Relaxed structures: CaZn2TeO6

In CaZn2TeO6, one O atom in 24 (site 1 of 2) was replaced by F, S or As. All runs used one cell of 40 atoms, in which the atoms and the lattice relaxed.

CaZn2TeO6 (R3), relaxed in HSE06:
{"group": "R3", "cell": {"a": 5.331, "c": 14.429}, "sites": [["Ca", "3a", 0, 0, 0.0005], ["O", "9b", 0.031, 0.354, 0.1086], ["O", "9b", 0.0635, 0.6875, 0.2621], ["Te", "3a", 0, 0, 0.5118], ["Zn", "3a", 0, 0, 0.218], ["Zn", "3a", 0, 0, 0.7267]]}

F substituting for O (site 1 of 2) in CaZn2TeO6 (R3), 1 in 24, spin-polarized, relaxed in HSE06 (doubtful: the result may have an error that comes from the set-up or the analysis):
40
Lattice="5.4098 3.1506 -4.8642 -5.3256 3.0854 -4.8128 0.0145 6.1818 4.8037" pbc="T T T"
O 1.987 6.119 -6.475
O -1.008 4.646 -6.425
O -0.715 7.918 -6.424
Zn 0.111 6.188 -5.823
Ca 2.704 7.753 -4.851
Ca 0.052 3.168 -4.815
Ca 0.063 12.353 -4.829
O 0.911 5.091 -3.964
O 0.672 7.675 -3.862
O -1.821 9.681 -3.865
O -1.981 2.84 -3.812
O 3.332 2.992 -3.772
O -4.487 4.914 -3.802
O -1.512 6.086 -3.759
O 3.979 6.151 -3.839
O 1.242 10.751 -3.808
Zn -2.643 4.589 -3.23
Zn 2.726 4.77 -3.2
Zn -0.002 9.39 -3.113
Te 0.096 6.344 -2.672
O 1.894 6.19 -1.712
O -1.016 1.39 -1.577
O 1.869 3.026 -1.558
O -3.624 6.14 -1.569
O 4.685 7.685 -1.598
O -0.743 7.876 -1.649
O -3.499 9.47 -1.585
O 1.912 9.45 -1.608
F -1.004 4.382 -1.487
Zn -2.597 7.783 -0.931
Zn 2.788 7.771 -0.916
Zn 0.055 2.866 -0.724
Ca 2.725 4.683 -0.047
O -1.811 6.436 0.994
O 1.16 7.679 1.021
O 0.727 4.449 1.054
Zn 0.034 6.195 1.697
Te -2.641 7.676 2.214
Te 2.664 7.8 2.203
Te 0.05 3.101 2.26

F substituting for O (site 1 of 2) in CaZn2TeO6 (R3), 1 in 24, spin-polarized, relaxed in PBEsol (doubtful: the result may have an error that comes from the set-up or the analysis):
40
Lattice="5.3916 3.1241 -4.8327 -5.3364 3.085 -4.7969 0.0064 6.1745 4.7928" pbc="T T T"
O 1.966 6.134 -6.45
O -0.999 4.627 -6.393
O -0.772 7.87 -6.376
Zn 0.094 6.172 -5.761
Ca 0.043 3.156 -4.793
Ca -2.611 7.745 -4.824
Ca 2.673 7.719 -4.807
Ca 0.022 12.315 -4.786
O 0.906 5.074 -3.966
O 0.631 7.663 -3.86
O -1.834 9.662 -3.863
O -1.979 2.845 -3.821
O 3.314 2.996 -3.773
O -4.499 4.892 -3.798
O -1.551 6.042 -3.755
O 3.95 6.118 -3.832
O 1.216 10.706 -3.808
Zn -2.674 4.564 -3.195
Zn 2.7 4.751 -3.153
Zn -0.032 9.366 -3.078
Te 0.061 6.317 -2.642
O 1.899 6.154 -1.685
O -0.996 1.387 -1.559
O 4.654 7.682 -1.573
O -0.791 7.882 -1.629
O -3.551 9.442 -1.558
O 1.863 9.403 -1.576
O 1.85 3.046 -1.544
F -0.994 4.406 -1.472
O -3.619 6.122 -1.546
Zn 2.759 7.738 -0.88
Zn -2.63 7.774 -0.897
Zn 0.052 2.862 -0.701
O 0.729 4.447 1.036
O -1.803 6.413 0.984
O 1.136 7.65 1.003
Zn 0.027 6.173 1.712
Te -2.646 7.665 2.211
Te 2.646 7.784 2.209
Te 0.045 3.094 2.262

F substituting for O (site 1 of 2) in CaZn2TeO6 (R3), 1 in 24, spin-polarized, relaxed in r2SCAN (doubtful: the result may have an error that comes from the set-up or the analysis):
40
Lattice="5.4033 3.1457 -4.843 -5.3263 3.0861 -4.7962 0.0133 6.1825 4.7881" pbc="T T T"
O 1.97 6.127 -6.452
O -1.001 4.65 -6.396
O -0.735 7.903 -6.396
Zn 0.102 6.191 -5.769
Ca 0.051 3.173 -4.793
Ca 2.693 7.742 -4.823
Ca -2.596 7.767 -4.838
Ca 0.057 12.354 -4.802
O 0.92 5.091 -3.948
O 0.652 7.677 -3.858
O -1.816 9.679 -3.855
O -1.982 2.843 -3.812
O 3.319 2.994 -3.776
O -4.475 4.909 -3.794
O -1.517 6.069 -3.756
O 3.971 6.137 -3.835
O 1.239 10.734 -3.814
Zn -2.642 4.583 -3.202
Zn 2.724 4.764 -3.176
Zn -0.006 9.39 -3.095
Te 0.088 6.343 -2.646
O 1.909 6.197 -1.698
O -1.009 1.392 -1.562
O 1.859 3.043 -1.554
O -3.613 6.138 -1.557
O 4.677 7.693 -1.588
O -0.766 7.892 -1.639
O 1.891 9.437 -1.597
O -3.514 9.464 -1.569
F -1.024 4.367 -1.499
Zn -2.608 7.783 -0.9
Zn 2.785 7.776 -0.891
Zn 0.054 2.871 -0.718
O 0.725 4.452 1.032
O -1.801 6.429 0.984
O 1.15 7.668 1.008
Zn 0.035 6.186 1.693
Te -2.641 7.676 2.208
Te 2.658 7.799 2.201
Te 0.052 3.099 2.254
